Relaxed structures: Sn5S4Se6

One point defect at a time was put into Sn5S4Se6: S vacancy (site 4 of 4); Se vacancy (site 2 of 6). The perfect cell has 45 atoms. Its lattice was held, and the atoms relaxed.

Sn5S4Se6 (P3m1), relaxed in HSE06+D3 (VASP):
{"group": "P3m1", "cell": {"a": 3.746, "c": 31.272}, "sites": [["S", "1b", "1/3", "2/3", 0.9522], ["S", "1c", "2/3", "1/3", 0.2492], ["S", "1c", "2/3", "1/3", 0.4475], ["S", "1c", "2/3", "1/3", 0.6461], ["Se", "1b", "1/3", "2/3", 0.1532], ["Se", "1b", "1/3", "2/3", 0.3516], ["Se", "1b", "1/3", "2/3", 0.5502], ["Se", "1b", "1/3", "2/3", 0.7487], ["Se", "1c", "2/3", "1/3", 0.0482], ["Se", "1c", "2/3", "1/3", 0.8499], ["Sn", "1a", 0, 0, 0.2037], ["Sn", "1a", 0, 0, 0.4019], ["Sn", "1a", 0, 0, 0.6006], ["Sn", "1a", 0, 0, 0.7992], ["Sn", "1a", 0, 0, 0.9977]]}

A neutral S vacancy (site 4 of 4) in Sn5S4Se6 (P3m1), 45-atom cell, relaxed in HSE06+D3 (VASP):
44
Lattice="-5.6196 -3.2445 0 0 6.489 0 0 0 -31.2724" pbc="T T T"
Sn -0.025 0.328 -31.14
Sn -2.169 3.103 -31.14
Se -2.093 -0.954 -30.157
Se -3.995 2.113 -29.676
Se -0.081 2.405 -29.676
Se -3.892 -2.074 -26.493
Se -2.022 1.164 -26.493
Se -0.154 4.416 -26.488
Sn -3.89 0.084 -24.916
Sn -0.148 0.087 -24.915
Sn -2.022 3.331 -24.915
S -2.017 -0.998 -23.487
S -3.891 2.247 -23.492
S -0.145 2.248 -23.492
Se -3.783 -2.141 -20.275
Se -1.91 1.103 -20.275
Se -0.036 4.348 -20.275
Sn -3.78 0.02 -18.7
Sn -0.034 0.02 -18.7
Sn -1.907 3.265 -18.7
S -1.904 -1.063 -17.275
S -3.777 2.181 -17.274
S -0.03 2.181 -17.274
Se -5.533 1.032 -14.043
Se -1.786 1.032 -14.043
Se -3.66 4.276 -14.043
Sn -3.656 -0.051 -12.469
Sn -5.53 3.193 -12.468
Sn -1.783 3.193 -12.468
S -5.526 -1.134 -11.043
S -3.653 2.11 -11.043
S -1.781 5.355 -11.043
Se -5.43 0.973 -7.858
Se -1.668 0.968 -7.849
Se -3.544 4.206 -7.849
Sn -3.548 -0.114 -6.283
Sn -5.418 3.126 -6.265
Sn -1.669 3.131 -6.265
Se -5.408 -1.186 -4.689
Se -3.55 2.033 -4.689
Se -1.673 5.292 -4.672
S -1.554 1.406 -1.554
S -3.867 3.889 -1.554
Sn -3.942 0.114 -0.645

A neutral S vacancy (site 4 of 4) in Sn5S4Se6 (P3m1), 45-atom cell, relaxed in rVV10 (our DFT code) (doubtful: it relaxed to a cell whose proportions differ from the given one's by over 8%):
44
Lattice="-5.7872 -3.3413 0 0 6.6825 0 0 0 -29.809" pbc="T T T"
Sn -0.034 0.321 -29.668
Sn -2.223 3.211 -29.668
Se -2.175 -0.971 -28.635
Se -4.107 2.147 -28.202
Se -0.054 2.485 -28.202
Se -4.016 -2.126 -25.359
Se -2.095 1.201 -25.359
Se -0.18 4.56 -25.342
Sn -4.011 0.089 -23.732
Sn -0.162 0.096 -23.727
Sn -2.093 3.435 -23.727
S -2.081 -1.025 -22.254
S -4.01 2.317 -22.265
S -0.153 2.316 -22.265
Se -3.902 -2.202 -19.43
Se -1.972 1.14 -19.43
Se -0.044 4.481 -19.432
Sn -3.894 0.021 -17.812
Sn -0.035 0.021 -17.811
Sn -1.964 3.362 -17.811
S -1.955 -1.098 -16.344
S -3.885 2.243 -16.343
S -0.026 2.244 -16.343
Se -5.707 1.068 -13.515
Se -1.846 1.069 -13.517
Se -3.777 4.406 -13.517
Sn -3.767 -0.052 -11.901
Sn -5.698 3.291 -11.896
Sn -1.84 3.29 -11.896
S -5.685 -1.17 -10.428
S -3.758 2.169 -10.428
S -1.834 5.515 -10.43
Se -5.61 1.012 -7.63
Se -1.703 1.002 -7.61
Se -3.648 4.316 -7.61
Sn -3.651 -0.119 -6.032
Sn -5.578 3.212 -5.969
Sn -1.712 3.226 -5.969
Se -5.541 -1.202 -4.366
Se -3.658 2.059 -4.366
Se -1.722 5.45 -4.325
S -1.607 1.425 -1.588
S -3.967 4.022 -1.588
Sn -4.022 0.095 -0.722

A neutral S vacancy (site 4 of 4) in Sn5S4Se6 (P3m1), 45-atom cell, relaxed in r2SCAN+D3(BJ) (our DFT code):
44
Lattice="-5.6396 -3.2561 0 0 6.5121 0 0 0 -30.5837" pbc="T T T"
Sn -0.029 0.315 -30.457
Sn -2.167 3.125 -30.457
Se -2.111 -0.951 -29.448
Se -4.004 2.121 -28.995
Se -0.078 2.408 -28.995
Se -3.908 -2.078 -25.953
Se -2.034 1.169 -25.953
Se -0.161 4.435 -25.944
Sn -3.906 0.085 -24.363
Sn -0.152 0.089 -24.362
Sn -2.032 3.344 -24.362
S -2.025 -1.001 -22.919
S -3.906 2.256 -22.926
S -0.146 2.256 -22.926
Se -3.797 -2.148 -19.868
Se -1.917 1.108 -19.868
Se -0.037 4.364 -19.868
Sn -3.793 0.02 -18.282
Sn -0.033 0.02 -18.282
Sn -1.913 3.276 -18.282
S -1.908 -1.069 -16.844
S -3.788 2.187 -16.843
S -0.028 2.188 -16.843
Se -5.556 1.038 -13.785
Se -1.796 1.038 -13.786
Se -3.676 4.293 -13.786
Sn -3.671 -0.05 -12.201
Sn -5.551 3.206 -12.2
Sn -1.792 3.206 -12.2
S -5.546 -1.139 -10.761
S -3.666 2.117 -10.761
S -1.787 5.374 -10.762
Se -5.454 0.979 -7.732
Se -1.669 0.972 -7.72
Se -3.556 4.217 -7.72
Sn -3.558 -0.115 -6.153
Sn -5.436 3.134 -6.123
Sn -1.672 3.142 -6.123
Se -5.418 -1.186 -4.543
Se -3.561 2.031 -4.543
Se -1.678 5.311 -4.517
S -1.572 1.388 -1.566
S -3.867 3.925 -1.566
Sn -3.949 0.11 -0.665

A neutral S vacancy (site 4 of 4) in Sn5S4Se6 (P3m1), 45-atom cell, relaxed in r2SCAN+rVV10 (our DFT code):
44
Lattice="-5.6419 -3.2574 0 0 6.5147 0 0 0 -30.6229" pbc="T T T"
Sn -0.04 0.32 -30.496
Sn -2.177 3.133 -30.496
Se -2.123 -0.945 -29.481
Se -4.013 2.127 -29.031
Se -0.087 2.413 -29.031
Se -3.902 -2.083 -25.98
Se -2.027 1.165 -25.98
Se -0.154 4.433 -25.971
Sn -3.9 0.081 -24.388
Sn -0.144 0.085 -24.387
Sn -2.025 3.341 -24.387
S -2.018 -1.006 -22.942
S -3.9 2.253 -22.949
S -0.139 2.252 -22.949
Se -3.798 -2.15 -19.892
Se -1.917 1.108 -19.892
Se -0.036 4.365 -19.892
Sn -3.793 0.019 -18.305
Sn -0.031 0.019 -18.305
Sn -1.912 3.276 -18.305
S -1.907 -1.07 -16.864
S -3.788 2.187 -16.864
S -0.026 2.188 -16.864
Se -5.556 1.037 -13.81
Se -1.794 1.037 -13.81
Se -3.676 4.294 -13.81
Sn -3.67 -0.052 -12.224
Sn -5.551 3.206 -12.223
Sn -1.79 3.206 -12.223
S -5.545 -1.14 -10.782
S -3.665 2.116 -10.782
S -1.786 5.375 -10.782
Se -5.458 0.98 -7.744
Se -1.673 0.974 -7.732
Se -3.56 4.22 -7.732
Sn -3.563 -0.114 -6.163
Sn -5.441 3.137 -6.133
Sn -1.675 3.145 -6.133
Se -5.424 -1.185 -4.552
Se -3.566 2.033 -4.552
Se -1.682 5.315 -4.526
S -1.582 1.394 -1.567
S -3.878 3.932 -1.567
Sn -3.963 0.117 -0.662

A neutral Se vacancy (site 2 of 6) in Sn5S4Se6 (P3m1), 45-atom cell, relaxed in HSE06+D3 (VASP):
44
Lattice="-5.6196 -3.2445 0 0 6.489 0 0 0 -31.2724" pbc="T T T"
Sn -0.173 -0.094 -30.802
Se -3.446 1.961 -29.698
Se -0.03 2.533 -29.698
Se -3.53 -2.032 -26.496
Se -5.41 1.223 -26.482
Se -1.651 1.202 -26.482
Sn -5.407 -3.115 -24.9
Sn -3.53 0.127 -24.912
Sn -1.66 3.377 -24.912
S -1.668 -0.957 -23.48
S -5.405 -0.949 -23.488
S -3.53 2.292 -23.488
Se -3.649 -2.101 -20.284
Se -5.522 1.144 -20.284
Se -1.776 1.144 -20.284
Sn -5.525 -3.184 -18.708
Sn -3.652 0.061 -18.708
Sn -1.779 3.305 -18.708
S -5.529 -1.023 -17.285
S -1.783 -1.023 -17.285
S -3.656 2.221 -17.285
Se -3.801 -2.188 -14.068
Se -1.927 1.056 -14.068
Se -0.054 4.301 -14.068
Sn -3.804 -0.027 -12.492
Sn -0.058 -0.027 -12.492
Sn -1.931 3.217 -12.492
S -1.935 -1.111 -11.068
S -3.808 2.134 -11.068
S -0.062 2.134 -11.068
Se -3.933 -2.264 -7.879
Se -2.063 0.979 -7.875
Se -0.189 4.222 -7.875
Sn -3.939 -0.105 -6.292
Sn -0.19 -0.103 -6.296
Sn -2.066 3.14 -6.292
Se -2.07 -1.189 -4.71
Se -3.944 2.062 -4.709
Se -0.191 2.052 -4.709
S -2.056 0.913 -1.601
S -0.243 4.261 -1.601
S -3.913 -2.253 -1.17
Sn -4.01 0.116 -0.286
Sn -1.91 2.967 -0.286

A neutral Se vacancy (site 2 of 6) in Sn5S4Se6 (P3m1), 45-atom cell, relaxed in rVV10 (our DFT code) (doubtful: it relaxed to a cell whose proportions differ from the given one's by over 8%):
44
Lattice="-5.7872 -3.3413 0 0 6.6825 0 0 0 -29.809" pbc="T T T"
Sn -0.136 -0.072 -29.362
Se -5.779 -0.748 -28.189
Se -3.543 2.061 -28.189
Se -3.643 -2.097 -25.38
Se -1.688 1.212 -25.347
Se -5.587 1.282 -25.347
Sn -5.579 -3.215 -23.701
Sn -3.643 0.12 -23.744
Sn -1.724 3.477 -23.744
S -5.58 -0.975 -22.27
S -1.751 -1.004 -22.251
S -3.64 2.347 -22.27
Se -3.792 -2.183 -19.442
Se -5.718 1.162 -19.444
Se -1.858 1.16 -19.444
Sn -5.728 -3.301 -17.821
Sn -3.8 0.04 -17.824
Sn -1.871 3.381 -17.824
S -5.738 -1.077 -16.355
S -1.88 -1.079 -16.357
S -3.807 2.261 -16.355
Se -3.908 -2.25 -13.527
Se -1.98 1.091 -13.528
Se -0.051 4.432 -13.528
Sn -3.917 -0.027 -11.908
Sn -0.059 -0.028 -11.908
Sn -1.987 3.314 -11.908
S -1.995 -1.146 -10.439
S -3.926 2.195 -10.44
S -0.068 2.195 -10.44
Se -4.02 -2.315 -7.632
Se -2.102 1.027 -7.624
Se -0.167 4.359 -7.624
Sn -4.034 -0.095 -5.995
Sn -0.172 -0.093 -6.007
Sn -2.105 3.246 -5.995
Se -2.117 -1.216 -4.37
Se -4.052 2.142 -4.364
Se -0.176 2.112 -4.364
S -2.076 0.958 -1.621
S -0.214 4.416 -1.621
S -4.005 -2.306 -1.254
Sn -4.097 0.113 -0.289
Sn -1.956 3.088 -0.289

A neutral Se vacancy (site 2 of 6) in Sn5S4Se6 (P3m1), 45-atom cell, relaxed in r2SCAN+D3(BJ) (our DFT code):
44
Lattice="-5.6396 -3.2561 0 0 6.5121 0 0 0 -30.5837" pbc="T T T"
Sn -0.174 -0.094 -30.131
Se -3.461 1.991 -29.009
Se -0.011 2.528 -29.009
Se -3.543 -2.039 -25.956
Se -5.429 1.234 -25.937
Se -1.651 1.202 -25.937
Sn -3.541 0.127 -24.361
Sn -1.666 3.391 -24.361
Sn -5.425 -3.126 -24.34
S -5.425 -0.95 -22.921
S -1.68 -0.964 -22.91
S -3.541 2.299 -22.921
Se -3.671 -2.113 -19.874
Se -5.55 1.143 -19.875
Se -1.79 1.143 -19.875
Sn -5.556 -3.202 -18.288
Sn -3.676 0.054 -18.289
Sn -1.796 3.31 -18.289
S -5.562 -1.034 -16.852
S -1.802 -1.034 -16.852
S -3.682 2.221 -16.852
Se -3.814 -2.196 -13.805
Se -1.934 1.06 -13.805
Se -0.054 4.316 -13.805
Sn -3.82 -0.028 -12.219
Sn -0.06 -0.028 -12.219
Sn -1.94 3.228 -12.219
S -1.945 -1.117 -10.782
S -3.825 2.139 -10.782
S -0.066 2.139 -10.782
Se -3.943 -2.27 -7.752
Se -2.067 0.985 -7.746
Se -0.186 4.239 -7.746
Sn -3.951 -0.105 -6.155
Sn -0.188 -0.102 -6.158
Sn -2.072 3.152 -6.155
Se -2.078 -1.194 -4.563
Se -3.957 2.072 -4.56
Se -0.19 2.058 -4.56
S -2.037 0.925 -1.606
S -0.223 4.295 -1.606
S -3.926 -2.26 -1.21
Sn -4.005 0.112 -0.287
Sn -1.911 2.998 -0.287

A neutral Se vacancy (site 2 of 6) in Sn5S4Se6 (P3m1), 45-atom cell, relaxed in r2SCAN+rVV10 (our DFT code):
44
Lattice="-5.6419 -3.2574 0 0 6.5147 0 0 0 -30.6229" pbc="T T T"
Sn -0.18 -0.098 -30.164
Se -3.465 1.991 -29.044
Se -0.014 2.527 -29.044
Se -3.553 -2.045 -25.992
Se -5.44 1.231 -25.972
Se -1.659 1.198 -25.972
Sn -5.436 -3.132 -24.373
Sn -3.551 0.122 -24.395
Sn -1.675 3.387 -24.395
S -5.436 -0.955 -22.952
S -3.55 2.294 -22.952
S -1.689 -0.969 -22.941
Se -3.677 -2.117 -19.901
Se -5.556 1.142 -19.902
Se -1.795 1.141 -19.902
Sn -5.562 -3.205 -18.313
Sn -3.681 0.052 -18.314
Sn -1.801 3.31 -18.314
S -5.568 -1.036 -16.874
S -1.806 -1.037 -16.874
S -3.687 2.22 -16.874
Se -3.809 -2.193 -13.824
Se -1.929 1.064 -13.824
Se -0.048 4.322 -13.824
Sn -3.815 -0.025 -12.236
Sn -0.054 -0.025 -12.236
Sn -1.934 3.232 -12.236
S -1.939 -1.114 -10.796
S -3.821 2.143 -10.796
S -0.059 2.144 -10.796
Se -3.936 -2.266 -7.759
Se -2.059 0.99 -7.753
Se -0.177 4.245 -7.753
Sn -3.944 -0.1 -6.16
Sn -0.18 -0.098 -6.164
Sn -2.064 3.158 -6.16
Se -2.071 -1.19 -4.566
Se -3.951 2.078 -4.563
Se -0.182 2.064 -4.563
S -2.037 0.924 -1.605
S -0.224 4.298 -1.605
S -3.933 -2.265 -1.21
Sn -4.007 0.109 -0.285
Sn -1.915 2.999 -0.285
